Relaxed structures: Li2RhGa

Films of Li2RhGa with (110) faces were cut to different thicknesses. Each has the bulk's composition, and bare surfaces. The in-plane lattice was held at the bulk's, and all atoms relaxed.

The (110) surface of Li2RhGa (F-43m), 4.2 Å film, relaxed in PBEsol (Quantum ESPRESSO):
8
Lattice="5.9101 0 0 0 4.1791 0 0 0 15.1023" pbc="T T F"
Li 1.698 0 6.014
Li 5.77 2.09 6.331
Ga 4.216 0 6.557
Rh 3.091 2.09 7.01
Rh 0.136 0 8.092
Ga 1.261 2.09 8.546
Li 2.815 0 8.771
Li 4.653 2.09 9.088

The (110) surface of Li2RhGa (F-43m), 6.3 Å film, relaxed in PBEsol (Quantum ESPRESSO):
12
Lattice="5.9101 0 0 0 4.1791 0 0 0 17.2045" pbc="T T F"
Li 1.671 0 5.972
Li 5.87 2.09 6.468
Ga 4.31 0 6.677
Rh 2.993 2.09 6.708
Rh 0.057 0 8.602
Li 2.754 0 8.602
Ga 1.443 2.09 8.602
Li 4.473 2.09 8.602
Ga 4.31 0 10.527
Rh 2.993 2.09 10.497
Li 5.87 2.09 10.736
Li 1.671 0 11.233

The (110) surface of Li2RhGa (F-43m), 8.4 Å film, relaxed in PBEsol (Quantum ESPRESSO):
16
Lattice="5.9101 0 0 0 4.1791 0 0 0 19.3068" pbc="T T F"
Li 1.638 0 5.948
Li 5.887 2.09 6.549
Ga 4.285 0 6.576
Rh 2.953 2.09 6.756
Rh 0.073 0 8.44
Li 2.874 0 8.597
Ga 1.5 2.09 8.745
Li 4.43 2.09 8.68
Li 1.475 0 10.627
Ga 4.455 0 10.562
Li 5.829 2.09 10.71
Rh 3.028 2.09 10.866
Rh 5.908 0 12.55
Ga 1.33 2.09 12.731
Li 2.932 0 12.758
Li 4.593 2.09 13.358
